Relaxed structures: TiAl2

Biaxial strain was applied to TiAl2 in the (001) plane. Positive strain is tensile. The atoms and the rest of the lattice relaxed, so that the only stress is the imposed one.

TiAl2 (I41/amd), +1% biaxial strain in the (001) plane, relaxed in r2SCAN (VASP):
{"group": "I4_1/amd", "origin": 2, "cell": {"a": 3.987, "c": 24.028}, "sites": [["Al", "8e", 0, 0.25, 0.1251], ["Al", "8e", 0, 0.25, 0.7887], ["Ti", "8e", 0, 0.25, 0.297]]}

TiAl2 (I41/amd), +1% biaxial strain in the (001) plane, relaxed in PBEsol (VASP):
{"group": "I4_1/amd", "origin": 2, "cell": {"a": 3.974, "c": 23.984}, "sites": [["Al", "8e", 0, 0.25, 0.1249], ["Al", "8e", 0, 0.25, 0.7885], ["Ti", "8e", 0, 0.25, 0.297]]}

TiAl2 (I41/amd), +2% biaxial strain in the (001) plane, relaxed in r2SCAN (VASP):
{"group": "I4_1/amd", "origin": 2, "cell": {"a": 4.027, "c": 23.881}, "sites": [["Al", "8e", 0, 0.25, 0.1251], ["Al", "8e", 0, 0.25, 0.7886], ["Ti", "8e", 0, 0.25, 0.2969]]}

TiAl2 (I41/amd), +2% biaxial strain in the (001) plane, relaxed in PBEsol (VASP):
{"group": "I4_1/amd", "origin": 2, "cell": {"a": 4.013, "c": 23.835}, "sites": [["Al", "8e", 0, 0.25, 0.125], ["Al", "8e", 0, 0.25, 0.7884], ["Ti", "8e", 0, 0.25, 0.297]]}

TiAl2 (I41/amd), +3% biaxial strain in the (001) plane, relaxed in r2SCAN (VASP):
{"group": "I4_1/amd", "origin": 2, "cell": {"a": 4.066, "c": 23.725}, "sites": [["Al", "8e", 0, 0.25, 0.1252], ["Al", "8e", 0, 0.25, 0.7885], ["Ti", "8e", 0, 0.25, 0.2969]]}

TiAl2 (I41/amd), +3% biaxial strain in the (001) plane, relaxed in PBEsol (VASP):
{"group": "I4_1/amd", "origin": 2, "cell": {"a": 4.052, "c": 23.676}, "sites": [["Al", "8e", 0, 0.25, 0.1251], ["Al", "8e", 0, 0.25, 0.7884], ["Ti", "8e", 0, 0.25, 0.2969]]}

TiAl2 (I41/amd), +3% biaxial strain in the (001) plane, other dimensions held, relaxed in r2SCAN (VASP):
{"group": "I4_1/amd", "origin": 2, "cell": {"a": 4.066, "c": 24.165}, "sites": [["Al", "8e", 0, 0.25, 0.1251], ["Al", "8e", 0, 0.25, 0.7884], ["Ti", "8e", 0, 0.25, 0.2971]]}

TiAl2 (I41/amd), +3% biaxial strain in the (001) plane, other dimensions held, relaxed in PBEsol (VASP):
{"group": "I4_1/amd", "origin": 2, "cell": {"a": 4.052, "c": 24.123}, "sites": [["Al", "8e", 0, 0.25, 0.1249], ["Al", "8e", 0, 0.25, 0.7882], ["Ti", "8e", 0, 0.25, 0.2971]]}
